Relaxed structures: SnSi4C5

In SnSi4C5, a fraction x of the Sn atoms was replaced by Ta. Every composition used one cell of 20 atoms with 2 of these sites, and the atoms and the lattice relaxed.

SnSi4C5 (Cm), relaxed in PBE (VASP):
{"group": "Cm", "cell": {"a": 5.529, "b": 3.192, "c": 13.275, "beta": 97.98}, "sites": [["C", "2a", 0.0061, 0, 0.0183], ["C", "2a", 0.093, 0.5, 0.7791], ["C", "2a", 0.1332, 0, 0.3996], ["C", "2a", 0.3636, 0.5, 0.5908], ["C", "2a", 0.4029, 0, 0.2086], ["Si", "2a", 0.046, 0.5, 0.6379], ["Si", "2a", 0.0852, 0, 0.2554], ["Si", "2a", 0.3156, 0.5, 0.4466], ["Si", "2a", 0.3546, 0, 0.0637], ["Sn", "2a", 0.4499, 0.5, 0.85]]}
